Relaxed structures: Zr4SiC2

In Zr4SiC2, a fraction x of the Zr atoms was replaced by Hf. Every composition used one cell of 14 atoms with 8 of these sites, and the atoms and the lattice relaxed.

Zr4SiC2 (Cmcm), relaxed in PBEsol (our DFT code):
{"group": "Cmcm", "cell": {"a": 3.4, "b": 11.164, "c": 11.612}, "sites": [["C", "8f", 0, 0.3639, 0.5613], ["Si", "4c", 0, 0.1084, 0.75], ["Zr", "4a", 0, 0, 0], ["Zr", "4c", 0, 0.4279, 0.75], ["Zr", "8f", 0, 0.2647, 0.1088]]}

Zr4SiC2 (Cmcm), relaxed in vdW-DF3-opt2 (Quantum ESPRESSO):
{"group": "Cmcm", "cell": {"a": 3.423, "b": 11.213, "c": 11.65}, "sites": [["C", "8f", 0, 0.3638, 0.5612], ["Si", "4c", 0, 0.1079, 0.75], ["Zr", "4a", 0, 0, 0], ["Zr", "4c", 0, 0.428, 0.75], ["Zr", "8f", 0, 0.2647, 0.109]]}

Zr4SiC2 (Cmcm), relaxed in HSE06 (our DFT code):
{"group": "Cmcm", "cell": {"a": 3.421, "b": 11.203, "c": 11.687}, "sites": [["C", "8f", 0, 0.3636, 0.5613], ["Si", "4c", 0, 0.1087, 0.75], ["Zr", "4a", 0, 0, 0], ["Zr", "4c", 0, 0.4276, 0.75], ["Zr", "8f", 0, 0.2644, 0.1085]]}

HfZr3SiC2 (Cmcm), relaxed in HSE06 (our DFT code):
{"group": "Cmcm", "cell": {"a": 3.397, "b": 11.233, "c": 11.643}, "sites": [["C", "8f", 0, 0.3637, 0.5625], ["Hf", "4c", 0, 0.426, 0.75], ["Si", "4c", 0, 0.1065, 0.75], ["Zr", "4a", 0, 0, 0], ["Zr", "8f", 0, 0.265, 0.1087]]}

Hf2Zr2SiC2 (Cmcm), relaxed in PBEsol (our DFT code) (doubtful: two programs disagree under PBEsol):
{"group": "Cmcm", "cell": {"a": 3.364, "b": 11.12, "c": 11.543}, "sites": [["C", "8f", 0, 0.3664, 0.5619], ["Hf", "4a", 0, 0, 0], ["Hf", "4c", 0, 0.4273, 0.75], ["Si", "4c", 0, 0.1068, 0.75], ["Zr", "8f", 0, 0.2646, 0.1092]]}

Hf2Zr2SiC2 (Cmcm), relaxed in vdW-DF3-opt2 (Quantum ESPRESSO):
{"group": "Cmcm", "cell": {"a": 3.381, "b": 11.16, "c": 11.576}, "sites": [["C", "8f", 0, 0.3666, 0.5619], ["Hf", "4a", 0, 0, 0], ["Hf", "4c", 0, 0.4272, 0.75], ["Si", "4c", 0, 0.1063, 0.75], ["Zr", "8f", 0, 0.2646, 0.1094]]}

Hf2Zr2SiC2 (Cmcm), relaxed in HSE06 (our DFT code):
{"group": "Cmcm", "cell": {"a": 3.383, "b": 11.182, "c": 11.637}, "sites": [["C", "8f", 0, 0.3658, 0.5619], ["Hf", "4a", 0, 0, 0], ["Hf", "4c", 0, 0.4267, 0.75], ["Si", "4c", 0, 0.1075, 0.75], ["Zr", "8f", 0, 0.2643, 0.1087]]}

Hf7ZrSi2C4 (Cm), relaxed in PBEsol (our DFT code) (doubtful: two programs disagree under PBEsol):
{"group": "Cm", "cell": {"a": 11.053, "b": 3.348, "c": 11.498, "beta": 90.01}, "sites": [["C", "2a", 0.1343, 0.5, 0.0605], ["C", "2a", 0.1353, 0.5, 0.4392], ["C", "2a", 0.3638, 0, 0.5611], ["C", "2a", 0.365, 0, 0.9371], ["Hf", "2a", 0.0006, 0, 0.9986], ["Hf", "2a", 0.0737, 0.5, 0.2503], ["Hf", "2a", 0.2355, 0.5, 0.6091], ["Hf", "2a", 0.2362, 0.5, 0.8909], ["Hf", "2a", 0.2636, 0, 0.3918], ["Hf", "2a", 0.426, 0, 0.7492], ["Hf", "2a", 0.4996, 0.5, 0.4999], ["Si", "2a", 0.1088, 0, 0.75], ["Si", "2a", 0.3923, 0.5, 0.2531], ["Zr", "2a", 0.2653, 0, 0.1095]]}

Hf7ZrSi2C4 (Cm), relaxed in HSE06 (our DFT code):
{"group": "Cm", "cell": {"a": 11.133, "b": 3.373, "c": 11.577, "beta": 90.03}, "sites": [["C", "2a", 0.1349, 0.5, 0.0607], ["C", "2a", 0.1356, 0.5, 0.4391], ["C", "2a", 0.3635, 0, 0.5612], ["C", "2a", 0.3648, 0, 0.9373], ["Hf", "2a", 0.0006, 0, 0.9988], ["Hf", "2a", 0.0739, 0.5, 0.2503], ["Hf", "2a", 0.2357, 0.5, 0.6089], ["Hf", "2a", 0.2364, 0.5, 0.8911], ["Hf", "2a", 0.2634, 0, 0.3919], ["Hf", "2a", 0.4259, 0, 0.7493], ["Hf", "2a", 0.4995, 0.5, 0.4999], ["Si", "2a", 0.1086, 0, 0.75], ["Si", "2a", 0.3921, 0.5, 0.2525], ["Zr", "2a", 0.265, 0, 0.1091]]}

Hf4SiC2 (Cmcm), relaxed in PBEsol (our DFT code) (doubtful: two programs disagree under PBEsol):
{"group": "Cmcm", "cell": {"a": 3.342, "b": 11.034, "c": 11.475}, "sites": [["C", "8f", 0, 0.3643, 0.5611], ["Hf", "4a", 0, 0, 0], ["Hf", "4c", 0, 0.4259, 0.75], ["Hf", "8f", 0, 0.2642, 0.1089], ["Si", "4c", 0, 0.1087, 0.75]]}

Hf4SiC2 (Cmcm), relaxed in vdW-DF3-opt2 (Quantum ESPRESSO):
{"group": "Cmcm", "cell": {"a": 3.357, "b": 11.069, "c": 11.497}, "sites": [["C", "8f", 0, 0.3644, 0.561], ["Hf", "4a", 0, 0, 0], ["Hf", "4c", 0, 0.4258, 0.75], ["Hf", "8f", 0, 0.2641, 0.1091], ["Si", "4c", 0, 0.1082, 0.75]]}

Hf4SiC2 (Cmcm), relaxed in HSE06 (our DFT code):
{"group": "Cmcm", "cell": {"a": 3.37, "b": 11.118, "c": 11.553}, "sites": [["C", "8f", 0, 0.364, 0.5612], ["Hf", "4a", 0, 0, 0], ["Hf", "4c", 0, 0.4259, 0.75], ["Hf", "8f", 0, 0.264, 0.1088], ["Si", "4c", 0, 0.1085, 0.75]]}
